Crystal record: NbPd6Sn (P4/mmm)

The starting structure is a calculated one from the Alexandria database (agm003765520).

r2SCAN: meta-GGA DFT (our DFT code), gave the structure
HSE06: hybrid DFT (our DFT code), at the r2SCAN geometry
PBEsol: plane-wave DFT (our DFT code), relaxed for itself

Computing times, on virtual CPUs of a shared Intel Xeon server
Method | k-points | One run
r2SCAN (our DFT code) | 10×10×5 | 95 s on 1 CPU
PBEsol (our DFT code) | 10×10×5 | 86 s on 1 CPU
rMS-RPBEl (VASP) | 10×10×5 | not given
r2SCAN+SOC (our DFT code) | 10×10×5 | 2.3 min on 2 CPUs
HSEsol+SOC (our DFT code) | 8×8×4 | 4 min on 16 CPUs
HSE06 (our DFT code) | 8×8×4 | 73 s on 6 CPUs
One run is the wall time to compute the 8-atom cell from scratch, at fixed geometry with those k-points, plus any analysis of its bands, orbitals and charges, which differs between methods.

The resistivity is only the part that phonons cause in a perfect, ordered crystal, by the Boltzmann equation with harmonic phonons and no thermal expansion. In tests, half of 74 compounds measured 1.1 to 2 times r2SCAN's value, or 1.2 to 2.1 times PBEsol's, in part from their defects. A quarter measured more, carbides often several times as much, and a few about a third less than was computed. The mean over directions is the inverse of the mean conductivity, and is near a polycrystal's value. HSE06 tends to make a metal's bands too wide and its moments too large, so a GGA is often nearer to measurement. The density of states is a broadened average over interpolated bands, and can be 20% or more from the value at the Fermi level itself.

Property | r2SCAN | HSE06 | PBEsol
Formation energy (eV/atom) | −0.457 | n/a | −0.491
Volume per atom (Å³) | 15.67 | n/a | 15.35
Resistivity from phonons at 300 K (mean over directions), in μΩ cm | 36.5 | n/a | 35.6
Bulk modulus (GPa) | n/a | n/a | 197
Density of states at E_F (states/eV per atom) | 0.53 | 0.43 | 0.57

It has no band gap in r2SCAN, and the states at the Fermi level are mainly Pd d and Nb d. It has none in HSEsol+SOC or HSE06 either.

At 0 K, r2SCAN finds no imaginary vibration in a supercell of 144 atoms.

The crystal is tetragonal (P4/mmm). Its primitive cell in POSCAR format:
NbPd6Sn
1.0
3.9641 0 0
0 3.9641 0
0 0 7.9762
Nb Pd Sn
1 6 1
Direct
0 0 0
0.5 0.5 0
0.5 0.5 0.5
0 0.5 0.2391
0 0.5 0.7609
0.5 0 0.2391
0.5 0 0.7609
0 0 0.5